Trigonal Ca2LaRuO6 from first principles

This crystal was modelled from Ba2LaRuO6 (R-3) by replacing Ba by Ca.

PBEsol: plane-wave DFT (our DFT code), gave the structure
HSE06@PBE: hybrid DFT (GPAW), at the PBEsol geometry
MACE-MPA-0: machine-learned potential, relaxed for itself

Computing times, on virtual CPUs of a shared Intel Xeon (Granite Rapids) server
Method | k-points | One run
PBEsol (our DFT code) | 5×5×5 | 39 s on 1 CPU
r2SCAN (our DFT code) | 5×5×5 | 2.3 min on 1 CPU
HSE06@PBE (GPAW) | 3×3×3 | not given
MACE-MPA-0 | n/a | under 1 s on 1 CPU
One run is the wall time to compute the 10-atom cell from scratch, at fixed geometry with those k-points, plus any analysis of its bands, orbitals and charges, which differs between methods.

The HSE06@PBE k-mesh misses a band edge, which was reached by a step of 0.11 eV along the PBEsol bands. Bulk Ca2LaRuO6 was computed with parallel spins. At its relaxed geometry under PBEsol, the lower of two antiparallel starts ends about 50 meV per magnetic atom lower, so the moment, gap and stability given are not the ground state's.

The crystal is trigonal (R-3). Its primitive cell in extended XYZ format, in Å:
10
Lattice="2.9408 1.6979 4.6041 -2.9408 1.6979 4.6041 0 -3.3957 4.6041" pbc="T T T"
O 1.575 0.14 5.751
O -0.667 -1.434 5.751
O -0.909 1.294 5.751
O -1.575 -0.14 8.062
O 0.909 -1.294 8.062
O 0.667 1.434 8.062
Ru 0 0 6.906
Ca 0 0 3.862
Ca 0 0 9.95
La 0 0 0

Ca has 6 O at 2.32 to 2.46 Å; La has 6 O at 2.37 Å; Ru has 6 O at 1.96 Å.

At 0 K, PBEsol finds no imaginary vibration at the zone centre.

Property | PBEsol | HSE06@PBE | MACE-MPA-0
Band gap (eV) | 0.33 | 2.35 | n/a
Formation energy (eV/atom) | −2.428 | n/a | −2.523
Spin moment per atom (μB) | 0.30 | 0.30 | n/a
Volume per atom (Å³) | 13.79 | n/a | 14.27
Bulk modulus (GPa) | 128 | n/a | 118
Harmonic-mean electron mass (m_e) | 0.850 | n/a | n/a

In PBEsol the valence edge is mainly Ru d and O p; the conduction edge is mainly Ru d.